Relaxed structures: PdAu2

In PdAu2, every Au atom was replaced by Zn, Cd, Pt or Hg. Each began in the structure of PdAu2, and the atoms and the lattice relaxed within its symmetry.

PdZn2 (C2/m), relaxed in PBEsol (VASP):
{"group": "C2/m", "cell": {"a": 8.43, "b": 3.904, "c": 5.268, "beta": 107.34}, "sites": [["Pd", "4i", 0.1504, 0.5, 0.8148], ["Zn", "2a", 0, 0, 0], ["Zn", "2c", 0, 0, 0.5], ["Zn", "4i", 0.1749, 0.5, 0.3224]]}

PdCd2 (C2/m), relaxed in PBEsol (VASP):
{"group": "C2/m", "cell": {"a": 9.012, "b": 4.236, "c": 5.745, "beta": 105.52}, "sites": [["Cd", "2a", 0, 0, 0], ["Cd", "2c", 0, 0, 0.5], ["Cd", "4i", 0.1708, 0.5, 0.314], ["Pd", "4i", 0.1586, 0.5, 0.8196]]}

PdPt2 (C2/m), relaxed in r2SCAN (VASP):
{"group": "C2/m", "cell": {"a": 8.784, "b": 3.938, "c": 5.549, "beta": 108.41}, "sites": [["Pd", "4i", 0.1682, 0.5, 0.8339], ["Pt", "2a", 0, 0, 0], ["Pt", "2c", 0, 0, 0.5], ["Pt", "4i", 0.1651, 0.5, 0.3338]]}

PdPt2 (C2/m), relaxed in PBEsol (VASP):
{"group": "C2/m", "cell": {"a": 8.713, "b": 3.904, "c": 5.507, "beta": 108.4}, "sites": [["Pd", "4i", 0.1678, 0.5, 0.8338], ["Pt", "2a", 0, 0, 0], ["Pt", "2c", 0, 0, 0.5], ["Pt", "4i", 0.1655, 0.5, 0.3336]]}

PdHg2 (C2/m), relaxed in PBEsol (VASP):
{"group": "C2/m", "cell": {"a": 10.199, "b": 3.923, "c": 5.864, "beta": 106.31}, "sites": [["Hg", "2a", 0, 0, 0], ["Hg", "2c", 0, 0, 0.5], ["Hg", "4i", 0.1856, 0.5, 0.3087], ["Pd", "4i", 0.1465, 0.5, 0.8161]]}

PdZn2 (C2/m), held on the lattice of PdAu2, relaxed in r2SCAN (VASP):
{"group": "C2/m", "cell": {"a": 8.934, "b": 4.072, "c": 5.748, "beta": 107.07}, "sites": [["Pd", "4i", 0.1326, 0.5, 0.8065], ["Zn", "2a", 0, 0, 0], ["Zn", "2c", 0, 0, 0.5], ["Zn", "4i", 0.1819, 0.5, 0.3051]]}

PdZn2 (C2/m), held on the lattice of PdAu2, relaxed in PBEsol (VASP):
{"group": "C2/m", "cell": {"a": 8.878, "b": 4.017, "c": 5.686, "beta": 107.59}, "sites": [["Pd", "4i", 0.1407, 0.5, 0.8094], ["Zn", "2a", 0, 0, 0], ["Zn", "2c", 0, 0, 0.5], ["Zn", "4i", 0.1782, 0.5, 0.3087]]}
